Relaxed structures: NbWO5

In NbWO5, every Nb atom was replaced by Ti, Zr or Sn. Each began in the structure of NbWO5, and the atoms and the lattice relaxed within its symmetry.

NbWO5 (I4mm), unstable to distortion according to a learned potential, relaxed in PBEsol (GPAW):
{"group": "I4mm", "cell": {"a": 5.226, "c": 9.305}, "sites": [["Nb", "2a", 0, 0, 0.2002], ["O", "2a", 0, 0, 0.9964], ["O", "8c", 0.2465, 0.2465, 0.7508], ["W", "2a", 0, 0, 0.8002]]}

ZrWO5 (I4mm), unstable to distortion according to a learned potential, relaxed in PBEsol (GPAW):
{"group": "I4mm", "cell": {"a": 5.283, "c": 9.697}, "sites": [["O", "2a", 0, 0, 0.9895], ["O", "8c", 0.2399, 0.2399, 0.7525], ["W", "2a", 0, 0, 0.8035], ["Zr", "2a", 0, 0, 0.1968]]}

TiWO5 (I4mm), held on the lattice of NbWO5, relaxed in PBEsol (GPAW):
{"group": "I4mm", "cell": {"a": 5.225, "c": 9.306}, "sites": [["O", "2a", 0, 0, 0.9959], ["O", "8c", 0.2466, 0.2466, 0.7504], ["Ti", "2a", 0, 0, 0.2013], ["W", "2a", 0, 0, 0.8013]]}
